Relaxed structures: NbCo2

Biaxial strain was applied to NbCo2 in the (001) plane. Positive strain is tensile. The atoms and the rest of the lattice relaxed, so that the only stress is the imposed one.

NbCo2 (Fd-3m), -2% biaxial strain in the (001) plane, relaxed in PBE (VASP):
{"group": "I4_1/amd", "origin": 2, "cell": {"a": 4.656, "c": 6.853}, "sites": [["Co", "8c", 0, 0, 0], ["Nb", "4b", 0, 0.25, 0.375]]}

NbCo2 (Fd-3m), -1% biaxial strain in the (001) plane, relaxed in PBE (VASP):
{"group": "I4_1/amd", "origin": 2, "cell": {"a": 4.703, "c": 6.784}, "sites": [["Co", "8c", 0, 0, 0], ["Nb", "4b", 0, 0.25, 0.375]]}

NbCo2 (Fd-3m), +1% biaxial strain in the (001) plane, relaxed in PBE (VASP):
{"group": "I4_1/amd", "origin": 2, "cell": {"a": 4.798, "c": 6.656}, "sites": [["Co", "8c", 0, 0, 0], ["Nb", "4b", 0, 0.25, 0.375]]}

NbCo2 (Fd-3m), +2% biaxial strain in the (001) plane, relaxed in PBE (VASP):
{"group": "I4_1/amd", "origin": 2, "cell": {"a": 4.846, "c": 6.596}, "sites": [["Co", "8c", 0, 0, 0], ["Nb", "4b", 0, 0.25, 0.375]]}

NbCo2 (Fd-3m), +2% biaxial strain in the (001) plane, other dimensions held, relaxed in PBE (VASP):
{"group": "I4_1/amd", "origin": 2, "cell": {"a": 4.846, "c": 6.718}, "sites": [["Co", "8c", 0, 0, 0], ["Nb", "4b", 0, 0.25, 0.375]]}
